Relaxed structures: RbTlCdSe2

Films of RbTlCdSe2 with (010) faces were cut to different thicknesses. Each has the bulk's composition, and bare surfaces. Indices refer to the conventional cell of the ordered crystal (C2/m). The in-plane lattice was held at the bulk's, and all atoms relaxed.

The (010) surface of RbTlCdSe2 (C2/m), 4.4 Å film, relaxed in PBEsol:
20
Lattice="15.3458 0.002 0 -0.7902 9.704 0 0 0 15.1999" pbc="T T F"
Rb 11.456 3.984 6.081
Rb 3.1 5.722 6.081
Tl 1.2 1.535 6.434
Tl 13.356 8.171 6.434
Se 5.733 0.816 6.675
Se 8.823 8.89 6.675
Cd 8.239 1.393 6.982
Se 13.586 1.414 6.953
Se 0.969 8.292 6.953
Cd 6.317 8.313 6.982
Se 9.037 3.441 8.247
Cd 14.385 3.462 8.218
Cd 0.171 6.244 8.218
Se 5.518 6.265 8.247
Se 1.545 4.037 8.525
Se 13.01 5.669 8.525
Tl 6.078 3.318 8.766
Tl 8.477 6.388 8.766
Rb 11.168 0.871 9.119
Rb 3.388 8.835 9.119

The (010) surface of RbTlCdSe2 (C2/m), 6.6 Å film, relaxed in PBEsol:
30
Lattice="15.3458 0.002 0 -0.7902 9.704 0 0 0 17.3999" pbc="T T F"
Rb 11.687 4.147 6.209
Rb 2.869 5.559 6.209
Tl 1.162 1.559 6.254
Tl 13.394 8.147 6.254
Se 6.065 1.265 6.424
Se 8.491 8.441 6.424
Se 13.717 1.587 6.582
Se 0.838 8.119 6.582
Cd 8.607 1.164 7.017
Cd 5.949 8.542 7.017
Rb 3.607 0.119 8.7
Se 9.596 2.846 8.7
Cd 14.301 3.132 8.7
Tl 6.303 3.226 8.7
Se 1.463 4.024 8.7
Se 13.093 5.682 8.7
Tl 8.253 6.48 8.7
Cd 0.255 6.574 8.7
Se 4.959 6.86 8.7
Rb 10.949 9.587 8.7
Cd 8.607 1.164 10.383
Cd 5.949 8.542 10.383
Se 13.717 1.587 10.818
Se 0.838 8.119 10.818
Se 6.065 1.265 10.976
Se 8.491 8.441 10.976
Tl 1.162 1.559 11.146
Tl 13.394 8.147 11.146
Rb 11.687 4.147 11.191
Rb 2.869 5.559 11.191

The (010) surface of RbTlCdSe2 (C2/m), 8.8 Å film, relaxed in PBEsol:
40
Lattice="15.3458 0.002 0 -0.7902 9.704 0 0 0 19.5998" pbc="T T F"
Tl 1.136 1.575 6.305
Rb 11.431 4.141 6.297
Rb 3.124 5.565 6.297
Tl 13.419 8.131 6.305
Se 5.981 1.198 6.358
Se 8.574 8.508 6.358
Se 13.665 1.654 6.661
Se 0.89 8.052 6.661
Cd 8.53 1.175 6.974
Cd 6.026 8.531 6.974
Cd 14.131 3.299 8.649
Se 1.41 3.868 8.603
Se 13.146 5.838 8.603
Cd 0.424 6.407 8.649
Rb 11.597 0.092 8.675
Se 9.313 2.869 8.677
Tl 6.219 3.072 8.729
Tl 8.337 6.634 8.729
Se 5.243 6.837 8.677
Rb 2.959 9.614 8.675
Tl 1.059 1.781 10.871
Se 13.311 1.986 10.923
Rb 11.027 4.763 10.925
Rb 3.529 4.943 10.925
Se 1.245 7.72 10.923
Tl 13.497 7.925 10.871
Se 5.868 0.985 10.997
Cd 8.492 1.556 10.951
Cd 6.063 8.15 10.951
Se 8.687 8.721 10.997
Cd 14.094 3.68 12.626
Cd 0.462 6.026 12.626
Se 8.958 3.201 12.939
Se 5.597 6.505 12.939
Se 1.296 3.655 13.242
Se 13.259 6.051 13.242
Rb 11.192 0.714 13.303
Tl 6.141 3.278 13.295
Tl 8.414 6.428 13.295
Rb 3.363 8.992 13.303
